Relaxed structures: SiC

The crystal structure of SiC was changed from P63mc to P3m1, wurtzite or zinc blende. The composition was held, and the atoms and the lattice relaxed within each structure's symmetry.

SiC (P63mc), started as P63mc, relaxed in WC (SIESTA):
{"group": "P6_3mc", "cell": {"a": 3.096, "c": 15.192}, "sites": [["C", "2a", 0, 0, 0.3744], ["C", "2b", "1/3", "2/3", 0.0415], ["C", "2b", "1/3", "2/3", 0.708], ["Si", "2a", 0, 0, 0.4997], ["Si", "2b", "1/3", "2/3", 0.1665], ["Si", "2b", "1/3", "2/3", 0.8329]]}

SiC (P3m1), relaxed in WC (SIESTA):
{"group": "P3m1", "cell": {"a": 3.095, "c": 12.665}, "sites": [["C", "1a", 0, 0, 0.5496], ["C", "1a", 0, 0, 0.9505], ["C", "1b", "1/3", "2/3", 0.1502], ["C", "1b", "1/3", "2/3", 0.7501], ["C", "1c", "2/3", "1/3", 0.3499], ["Si", "1a", 0, 0, 0.3996], ["Si", "1a", 0, 0, 0.8002], ["Si", "1b", "1/3", "2/3", 0.0003], ["Si", "1b", "1/3", "2/3", 0.5997], ["Si", "1c", "2/3", "1/3", 0.2]]}

SiC (F-43m), relaxed in r2SCAN-L (VASP):
{"group": "F-43m", "cell": {"a": 4.355}, "sites": [["C", "4a", 0, 0, 0], ["Si", "4c", 0.25, 0.25, 0.25]]}
